Relaxed structures: V2WTa2C5

One point defect at a time was put into V2WTa2C5: C vacancy (site 3 of 5); V vacancy (site 2 of 2); W-on-Ta antisite (site 1 of 2). The perfect cell has 40 atoms. Its lattice was held, and the atoms relaxed.

V2WTa2C5 (R3m), relaxed in r2SCAN:
{"group": "R3m", "cell": {"a": 3.068, "c": 37.306}, "sites": [["C", "3a", 0, 0, 0.1023], ["C", "3a", 0, 0, 0.2981], ["C", "3a", 0, 0, 0.4988], ["C", "3a", 0, 0, 0.6991], ["C", "3a", 0, 0, 0.9017], ["Ta", "3a", 0, 0, 0.2001], ["Ta", "3a", 0, 0, 0.4015], ["V", "3a", 0, 0, 0.5999], ["V", "3a", 0, 0, 0.8003], ["W", "3a", 0, 0, 0.9983]]}

V2WTa2C5 (R3m), relaxed in PBEsol:
{"group": "R3m", "cell": {"a": 3.05, "c": 37.089}, "sites": [["C", "3a", 0, 0, 0.0981], ["C", "3a", 0, 0, 0.301], ["C", "3a", 0, 0, 0.5014], ["C", "3a", 0, 0, 0.7022], ["C", "3a", 0, 0, 0.8974], ["Ta", "3a", 0, 0, 0.5985], ["Ta", "3a", 0, 0, 0.7999], ["V", "3a", 0, 0, 0.1997], ["V", "3a", 0, 0, 0.4002], ["W", "3a", 0, 0, 0.0018]]}

V2WTa2C5 (R3m), relaxed in r2SCAN+rVV10:
{"group": "R3m", "cell": {"a": 3.062, "c": 37.239}, "sites": [["C", "3a", 0, 0, 0.1023], ["C", "3a", 0, 0, 0.298], ["C", "3a", 0, 0, 0.4988], ["C", "3a", 0, 0, 0.6991], ["C", "3a", 0, 0, 0.9017], ["Ta", "3a", 0, 0, 0.2001], ["Ta", "3a", 0, 0, 0.4015], ["V", "3a", 0, 0, 0.5999], ["V", "3a", 0, 0, 0.8003], ["W", "3a", 0, 0, 0.9982]]}

A neutral C vacancy (site 3 of 5) in V2WTa2C5 (R3m), 40-atom cell, relaxed in r2SCAN:
{"group": "R3m", "cell": {"a": 6.135, "c": 37.306}, "sites": [["C", "3a", 0, 0, 0.1002], ["C", "3a", 0, 0, 0.2986], ["C", "3a", 0, 0, 0.7006], ["C", "3a", 0, 0, 0.8975], ["C", "9b", 0.0014, 0.5007, 0.3013], ["C", "9b", 0.0046, 0.5023, 0.703], ["C", "9b", 0.167, 0.3339, 0.8345], ["C", "9b", 0.1678, 0.3355, 0.4318], ["C", "9b", 0.1685, 0.337, 0.2301], ["Ta", "3a", 0, 0, 0.597], ["Ta", "3a", 0, 0, 0.8016], ["Ta", "9b", 0.0018, 0.5009, 0.7994], ["Ta", "9b", 0.168, 0.3359, 0.9314], ["V", "3a", 0, 0, 0.1989], ["V", "3a", 0, 0, 0.3971], ["V", "9b", 0.006, 0.503, 0.4004], ["V", "9b", 0.1766, 0.3532, 0.5343], ["W", "3a", 0, 0, 0.0029], ["W", "9b", 0.0215, 0.5107, 0.002]]}

A neutral C vacancy (site 3 of 5) in V2WTa2C5 (R3m), 40-atom cell, relaxed in PBEsol:
{"group": "R3m", "cell": {"a": 6.1, "c": 37.089}, "sites": [["C", "3a", 0, 0, 0.2007], ["C", "3a", 0, 0, 0.4002], ["C", "3a", 0, 0, 0.6027], ["C", "3a", 0, 0, 0.7989], ["C", "9b", 0, 0.5, 0.9987], ["C", "9b", 0.0013, 0.5007, 0.4018], ["C", "9b", 0.0031, 0.5015, 0.6036], ["C", "9b", 0.1678, 0.3357, 0.532], ["C", "9b", 0.1683, 0.3365, 0.1303], ["Ta", "3a", 0, 0, 0.6991], ["Ta", "3a", 0, 0, 0.9029], ["Ta", "9b", 0.0022, 0.5011, 0.9018], ["Ta", "9b", 0.1679, 0.3357, 0.0338], ["V", "3a", 0, 0, 0.1012], ["V", "3a", 0, 0, 0.3011], ["V", "9b", 0.0193, 0.5096, 0.2992], ["V", "9b", 0.1677, 0.3354, 0.4331], ["W", "3a", 0, 0, 0.4976], ["W", "9b", 0.1747, 0.3494, 0.8312]]}

A neutral C vacancy (site 3 of 5) in V2WTa2C5 (R3m), 40-atom cell, relaxed in r2SCAN+rVV10:
{"group": "R3m", "cell": {"a": 6.124, "c": 37.239}, "sites": [["C", "3a", 0, 0, 0.1002], ["C", "3a", 0, 0, 0.2986], ["C", "3a", 0, 0, 0.7007], ["C", "3a", 0, 0, 0.8974], ["C", "9b", 0.0016, 0.5008, 0.3013], ["C", "9b", 0.0045, 0.5023, 0.703], ["C", "9b", 0.1669, 0.3338, 0.8345], ["C", "9b", 0.1677, 0.3354, 0.4317], ["C", "9b", 0.1685, 0.337, 0.23], ["Ta", "3a", 0, 0, 0.5971], ["Ta", "3a", 0, 0, 0.8014], ["Ta", "9b", 0.0015, 0.5008, 0.7995], ["Ta", "9b", 0.1679, 0.3359, 0.9314], ["V", "3a", 0, 0, 0.1989], ["V", "3a", 0, 0, 0.3974], ["V", "9b", 0.0051, 0.5025, 0.4003], ["V", "9b", 0.1763, 0.3525, 0.5342], ["W", "3a", 0, 0, 0.0028], ["W", "9b", 0.0212, 0.5106, 0.002]]}

A neutral V vacancy (site 2 of 2) in V2WTa2C5 (R3m), 40-atom cell, relaxed in r2SCAN:
{"group": "R3m", "cell": {"a": 6.135, "c": 37.306}, "sites": [["C", "3a", 0, 0, 0.0983], ["C", "3a", 0, 0, 0.3015], ["C", "3a", 0, 0, 0.5019], ["C", "3a", 0, 0, 0.7038], ["C", "3a", 0, 0, 0.8972], ["C", "9b", 0.0056, 0.5028, 0.0986], ["C", "9b", 0.0092, 0.5046, 0.5008], ["C", "9b", 0.1674, 0.3348, 0.0349], ["C", "9b", 0.1689, 0.3377, 0.6338], ["C", "9b", 0.1709, 0.3417, 0.2317], ["Ta", "3a", 0, 0, 0.6015], ["Ta", "3a", 0, 0, 0.7967], ["Ta", "9b", 0.005, 0.5025, 0.8023], ["Ta", "9b", 0.1691, 0.3382, 0.9295], ["V", "3a", 0, 0, 0.4031], ["V", "9b", 0.1671, 0.3341, 0.7322], ["V", "9b", 0.17, 0.3399, 0.5325], ["W", "3a", 0, 0, 0.9996], ["W", "9b", 0.1735, 0.3471, 0.3359]]}

A neutral V vacancy (site 2 of 2) in V2WTa2C5 (R3m), 40-atom cell, relaxed in PBEsol:
{"group": "R3m", "cell": {"a": 6.1, "c": 37.089}, "sites": [["C", "3a", 0, 0, 0.1031], ["C", "3a", 0, 0, 0.297], ["C", "3a", 0, 0, 0.4981], ["C", "3a", 0, 0, 0.6988], ["C", "3a", 0, 0, 0.9017], ["C", "9b", 0.0008, 0.5004, 0.2979], ["C", "9b", 0.0033, 0.5017, 0.6993], ["C", "9b", 0.0071, 0.5035, 0.1023], ["C", "9b", 0.1684, 0.3368, 0.235], ["C", "9b", 0.1704, 0.3408, 0.8322], ["Ta", "3a", 0, 0, 0.2026], ["Ta", "3a", 0, 0, 0.3988], ["Ta", "9b", 0.0047, 0.5024, 0.4036], ["Ta", "9b", 0.1688, 0.3376, 0.5314], ["V", "3a", 0, 0, 0.5978], ["V", "9b", 0.0004, 0.5002, 0.6009], ["V", "9b", 0.0015, 0.5008, 0.8006], ["W", "3a", 0, 0, 0.9998], ["W", "9b", 0.0056, 0.5028, 0.9975]]}

A neutral V vacancy (site 2 of 2) in V2WTa2C5 (R3m), 40-atom cell, relaxed in r2SCAN+rVV10:
{"group": "R3m", "cell": {"a": 6.124, "c": 37.239}, "sites": [["C", "3a", 0, 0, 0.0983], ["C", "3a", 0, 0, 0.3016], ["C", "3a", 0, 0, 0.5019], ["C", "3a", 0, 0, 0.7039], ["C", "3a", 0, 0, 0.8971], ["C", "9b", 0.0054, 0.5027, 0.0986], ["C", "9b", 0.0087, 0.5044, 0.5009], ["C", "9b", 0.1675, 0.3349, 0.0349], ["C", "9b", 0.1689, 0.3378, 0.6337], ["C", "9b", 0.1706, 0.3413, 0.2316], ["Ta", "3a", 0, 0, 0.6014], ["Ta", "3a", 0, 0, 0.7968], ["Ta", "9b", 0.0048, 0.5024, 0.8023], ["Ta", "9b", 0.169, 0.3381, 0.9295], ["V", "3a", 0, 0, 0.4028], ["V", "9b", 0.1667, 0.3334, 0.7323], ["V", "9b", 0.1697, 0.3394, 0.5326], ["W", "3a", 0, 0, 0.9998], ["W", "9b", 0.1739, 0.3478, 0.3358]]}

A neutral W-on-Ta antisite (site 1 of 2) in V2WTa2C5 (R3m), 40-atom cell, relaxed in r2SCAN:
{"group": "R3m", "cell": {"a": 6.135, "c": 37.306}, "sites": [["C", "3a", 0, 0, 0.0989], ["C", "3a", 0, 0, 0.2989], ["C", "3a", 0, 0, 0.5012], ["C", "3a", 0, 0, 0.7008], ["C", "3a", 0, 0, 0.8983], ["C", "9b", 0.0002, 0.5001, 0.8973], ["C", "9b", 0.0026, 0.5013, 0.7026], ["C", "9b", 0.0028, 0.5014, 0.5008], ["C", "9b", 0.0028, 0.5014, 0.3014], ["C", "9b", 0.1682, 0.3365, 0.4319], ["Ta", "3a", 0, 0, 0.5977], ["Ta", "9b", 0.0007, 0.5003, 0.5986], ["Ta", "9b", 0.0013, 0.5007, 0.8003], ["V", "3a", 0, 0, 0.2007], ["V", "3a", 0, 0, 0.4005], ["V", "9b", 0.1686, 0.3372, 0.7337], ["V", "9b", 0.175, 0.35, 0.5323], ["W", "3a", 0, 0, 0.0013], ["W", "3a", 0, 0, 0.7994], ["W", "9b", 0.0193, 0.5097, 0.0018]]}

A neutral W-on-Ta antisite (site 1 of 2) in V2WTa2C5 (R3m), 40-atom cell, relaxed in PBEsol:
{"group": "R3m", "cell": {"a": 6.1, "c": 37.089}, "sites": [["C", "3a", 0, 0, 0.1023], ["C", "3a", 0, 0, 0.2985], ["C", "3a", 0, 0, 0.4985], ["C", "3a", 0, 0, 0.7001], ["C", "3a", 0, 0, 0.9015], ["C", "9b", 0.003, 0.5015, 0.9017], ["C", "9b", 0.1668, 0.3336, 0.4363], ["C", "9b", 0.1673, 0.3347, 0.6307], ["C", "9b", 0.1677, 0.3355, 0.0321], ["C", "9b", 0.1681, 0.3363, 0.8323], ["Ta", "3a", 0, 0, 0.4021], ["Ta", "9b", 0.167, 0.3339, 0.7347], ["Ta", "9b", 0.167, 0.334, 0.5333], ["V", "3a", 0, 0, 0.5995], ["V", "3a", 0, 0, 0.7997], ["V", "9b", 0.0008, 0.5004, 0.5994], ["V", "9b", 0.0108, 0.5054, 0.8008], ["W", "3a", 0, 0, 0.2006], ["W", "3a", 0, 0, 0.9984], ["W", "9b", 0.1717, 0.3434, 0.3316]]}

A neutral W-on-Ta antisite (site 1 of 2) in V2WTa2C5 (R3m), 40-atom cell, relaxed in r2SCAN+rVV10:
{"group": "R3m", "cell": {"a": 6.124, "c": 37.239}, "sites": [["C", "3a", 0, 0, 0.0988], ["C", "3a", 0, 0, 0.2988], ["C", "3a", 0, 0, 0.5013], ["C", "3a", 0, 0, 0.7008], ["C", "3a", 0, 0, 0.8982], ["C", "9b", 0.0001, 0.5, 0.8973], ["C", "9b", 0.0025, 0.5012, 0.5009], ["C", "9b", 0.0027, 0.5014, 0.7027], ["C", "9b", 0.0027, 0.5014, 0.3014], ["C", "9b", 0.1683, 0.3366, 0.4318], ["Ta", "3a", 0, 0, 0.5978], ["Ta", "9b", 0.0006, 0.5003, 0.5986], ["Ta", "9b", 0.0012, 0.5006, 0.8003], ["V", "3a", 0, 0, 0.2005], ["V", "3a", 0, 0, 0.4002], ["V", "9b", 0.1682, 0.3364, 0.7338], ["V", "9b", 0.1746, 0.3492, 0.5323], ["W", "3a", 0, 0, 0.0013], ["W", "3a", 0, 0, 0.7997], ["W", "9b", 0.019, 0.5095, 0.0018]]}
